Relaxed structures: V5BGe3

In V5BGe3, one B atom in 4 was replaced by C, Al or Ga. All runs used one cell of 36 atoms, in which the atoms and the lattice relaxed.

C substituting for B in V5BGe3 (P63/mcm), 1 in 4, relaxed in r2SCAN:
{"group": "P-31m", "cell": {"a": 7.292, "c": 9.823}, "sites": [["B", "1b", 0, 0, 0.5], ["B", "2e", 0, 0, 0.2633], ["C", "1a", 0, 0, 0], ["Ge", "6k", 0, 0.3985, 0.374], ["Ge", "6k", 0, 0.4036, 0.8745], ["V", "2c", "1/3", "2/3", 0], ["V", "2d", "1/3", "2/3", 0.5], ["V", "4h", "1/3", "2/3", 0.2503], ["V", "6k", 0, 0.2331, 0.1231], ["V", "6k", 0, 0.2475, 0.6229]]}

C substituting for B in V5BGe3 (P63/mcm), 1 in 4, relaxed in PBEsol:
{"group": "P-31m", "cell": {"a": 7.255, "c": 9.766}, "sites": [["B", "1b", 0, 0, 0.5], ["B", "2e", 0, 0, 0.2628], ["C", "1a", 0, 0, 0], ["Ge", "6k", 0, 0.3978, 0.3741], ["Ge", "6k", 0, 0.403, 0.8745], ["V", "2c", "1/3", "2/3", 0], ["V", "2d", "1/3", "2/3", 0.5], ["V", "4h", "1/3", "2/3", 0.2504], ["V", "6k", 0, 0.2333, 0.1229], ["V", "6k", 0, 0.248, 0.6231]]}

C substituting for B in V5BGe3 (P63/mcm), 1 in 4, relaxed in r2SCAN+SOC:
{"group": "P-31m", "cell": {"a": 7.292, "c": 9.823}, "sites": [["B", "1b", 0, 0, 0.5], ["B", "2e", 0, 0, 0.2634], ["C", "1a", 0, 0, 0], ["Ge", "6k", 0, 0.3985, 0.374], ["Ge", "6k", 0, 0.4035, 0.8745], ["V", "2c", "1/3", "2/3", 0], ["V", "2d", "1/3", "2/3", 0.5], ["V", "4h", "1/3", "2/3", 0.2503], ["V", "6k", 0, 0.2329, 0.1232], ["V", "6k", 0, 0.2475, 0.6228]]}

C substituting for B in V5BGe3 (P63/mcm), 1 in 4, relaxed in HSE06:
{"group": "P-31m", "cell": {"a": 7.259, "c": 9.744}, "sites": [["B", "1b", 0, 0, 0.5], ["B", "2e", 0, 0, 0.2635], ["C", "1a", 0, 0, 0], ["Ge", "6k", 0, 0.3984, 0.3737], ["Ge", "6k", 0, 0.4037, 0.8745], ["V", "2c", "1/3", "2/3", 0], ["V", "2d", "1/3", "2/3", 0.5], ["V", "4h", "1/3", "2/3", 0.25], ["V", "6k", 0, 0.2333, 0.1223], ["V", "6k", 0, 0.2479, 0.623]]}

C substituting for B in V5BGe3 (P63/mcm), 1 in 4, relaxed in HSE12s:
{"group": "P-31m", "cell": {"a": 7.24, "c": 9.711}, "sites": [["B", "1b", 0, 0, 0.5], ["B", "2e", 0, 0, 0.264], ["C", "1a", 0, 0, 0], ["Ge", "6k", 0, 0.3982, 0.3736], ["Ge", "6k", 0, 0.4039, 0.8744], ["V", "2c", "1/3", "2/3", 0], ["V", "2d", "1/3", "2/3", 0.5], ["V", "4h", "1/3", "2/3", 0.2499], ["V", "6k", 0, 0.2331, 0.1219], ["V", "6k", 0, 0.2481, 0.623]]}

Al substituting for B in V5BGe3 (P63/mcm), 1 in 4, relaxed in r2SCAN:
{"group": "P-31m", "cell": {"a": 7.342, "c": 9.914}, "sites": [["Al", "1a", 0, 0, 0], ["B", "1b", 0, 0, 0.5], ["B", "2e", 0, 0, 0.2433], ["Ge", "6k", 0, 0.3905, 0.8768], ["Ge", "6k", 0, 0.4031, 0.3785], ["V", "2c", "1/3", "2/3", 0], ["V", "2d", "1/3", "2/3", 0.5], ["V", "4h", "1/3", "2/3", 0.2493], ["V", "6k", 0, 0.2396, 0.6243], ["V", "6k", 0, 0.2656, 0.1399]]}

Al substituting for B in V5BGe3 (P63/mcm), 1 in 4, relaxed in PBEsol:
{"group": "P-31m", "cell": {"a": 7.305, "c": 9.856}, "sites": [["Al", "1a", 0, 0, 0], ["B", "1b", 0, 0, 0.5], ["B", "2e", 0, 0, 0.2438], ["Ge", "6k", 0, 0.3899, 0.8768], ["Ge", "6k", 0, 0.4025, 0.3785], ["V", "2c", "1/3", "2/3", 0], ["V", "2d", "1/3", "2/3", 0.5], ["V", "4h", "1/3", "2/3", 0.2492], ["V", "6k", 0, 0.2402, 0.6243], ["V", "6k", 0, 0.2662, 0.1399]]}

Al substituting for B in V5BGe3 (P63/mcm), 1 in 4, relaxed in r2SCAN+SOC:
{"group": "P-31m", "cell": {"a": 7.342, "c": 9.914}, "sites": [["Al", "1a", 0, 0, 0], ["B", "1b", 0, 0, 0.5], ["B", "2e", 0, 0, 0.2434], ["Ge", "6k", 0, 0.3905, 0.8768], ["Ge", "6k", 0, 0.403, 0.3785], ["V", "2c", "1/3", "2/3", 0], ["V", "2d", "1/3", "2/3", 0.5], ["V", "4h", "1/3", "2/3", 0.2494], ["V", "6k", 0, 0.2397, 0.6243], ["V", "6k", 0, 0.2656, 0.14]]}

Al substituting for B in V5BGe3 (P63/mcm), 1 in 4, relaxed in HSE06:
{"group": "P-31m", "cell": {"a": 7.302, "c": 9.859}, "sites": [["Al", "1a", 0, 0, 0], ["B", "1b", 0, 0, 0.5], ["B", "2e", 0, 0, 0.2463], ["Ge", "6k", 0, 0.3906, 0.8769], ["Ge", "6k", 0, 0.4031, 0.3785], ["V", "2c", "1/3", "2/3", 0], ["V", "2d", "1/3", "2/3", 0.5], ["V", "4h", "1/3", "2/3", 0.2495], ["V", "6k", 0, 0.241, 0.6237], ["V", "6k", 0, 0.2653, 0.1403]]}

Al substituting for B in V5BGe3 (P63/mcm), 1 in 4, relaxed in HSE12s:
{"group": "P-31m", "cell": {"a": 7.281, "c": 9.838}, "sites": [["Al", "1a", 0, 0, 0], ["B", "1b", 0, 0, 0.5], ["B", "2e", 0, 0, 0.2473], ["Ge", "6k", 0, 0.3903, 0.877], ["Ge", "6k", 0, 0.4027, 0.3786], ["V", "2c", "1/3", "2/3", 0], ["V", "2d", "1/3", "2/3", 0.5], ["V", "4h", "1/3", "2/3", 0.2497], ["V", "6k", 0, 0.2415, 0.6236], ["V", "6k", 0, 0.2654, 0.1402]]}

Ga substituting for B in V5BGe3 (P63/mcm), 1 in 4, relaxed in r2SCAN:
{"group": "P-31m", "cell": {"a": 7.342, "c": 9.927}, "sites": [["B", "1b", 0, 0, 0.5], ["B", "2e", 0, 0, 0.2487], ["Ga", "1a", 0, 0, 0], ["Ge", "6k", 0, 0.3923, 0.8762], ["Ge", "6k", 0, 0.403, 0.3784], ["V", "2c", "1/3", "2/3", 0], ["V", "2d", "1/3", "2/3", 0.5], ["V", "4h", "1/3", "2/3", 0.2496], ["V", "6k", 0, 0.2408, 0.6235], ["V", "6k", 0, 0.2638, 0.1407]]}

Ga substituting for B in V5BGe3 (P63/mcm), 1 in 4, relaxed in PBEsol:
{"group": "P-31m", "cell": {"a": 7.304, "c": 9.869}, "sites": [["B", "1b", 0, 0, 0.5], ["B", "2e", 0, 0, 0.2484], ["Ga", "1a", 0, 0, 0], ["Ge", "6k", 0, 0.3916, 0.8762], ["Ge", "6k", 0, 0.4024, 0.3784], ["V", "2c", "1/3", "2/3", 0], ["V", "2d", "1/3", "2/3", 0.5], ["V", "4h", "1/3", "2/3", 0.2494], ["V", "6k", 0, 0.241, 0.6236], ["V", "6k", 0, 0.2644, 0.1404]]}

Ga substituting for B in V5BGe3 (P63/mcm), 1 in 4, relaxed in r2SCAN+SOC:
{"group": "P-31m", "cell": {"a": 7.341, "c": 9.928}, "sites": [["B", "1b", 0, 0, 0.5], ["B", "2e", 0, 0, 0.2487], ["Ga", "1a", 0, 0, 0], ["Ge", "6k", 0, 0.3923, 0.8762], ["Ge", "6k", 0, 0.403, 0.3784], ["V", "2c", "1/3", "2/3", 0], ["V", "2d", "1/3", "2/3", 0.5], ["V", "4h", "1/3", "2/3", 0.2496], ["V", "6k", 0, 0.2407, 0.6235], ["V", "6k", 0, 0.2637, 0.1407]]}

Ga substituting for B in V5BGe3 (P63/mcm), 1 in 4, relaxed in HSE06:
{"group": "P-31m", "cell": {"a": 7.303, "c": 9.87}, "sites": [["B", "1b", 0, 0, 0.5], ["B", "2e", 0, 0, 0.2506], ["Ga", "1a", 0, 0, 0], ["Ge", "6k", 0, 0.392, 0.8762], ["Ge", "6k", 0, 0.4032, 0.3786], ["V", "2c", "1/3", "2/3", 0], ["V", "2d", "1/3", "2/3", 0.5], ["V", "4h", "1/3", "2/3", 0.2496], ["V", "6k", 0, 0.2416, 0.6232], ["V", "6k", 0, 0.2643, 0.1412]]}

Ga substituting for B in V5BGe3 (P63/mcm), 1 in 4, relaxed in HSE12s:
{"group": "P-31m", "cell": {"a": 7.283, "c": 9.848}, "sites": [["B", "1b", 0, 0, 0.5], ["B", "2e", 0, 0, 0.2513], ["Ga", "1a", 0, 0, 0], ["Ge", "6k", 0, 0.3915, 0.8762], ["Ge", "6k", 0, 0.4029, 0.3787], ["V", "2c", "1/3", "2/3", 0], ["V", "2d", "1/3", "2/3", 0.5], ["V", "4h", "1/3", "2/3", 0.2498], ["V", "6k", 0, 0.242, 0.6231], ["V", "6k", 0, 0.2647, 0.1412]]}
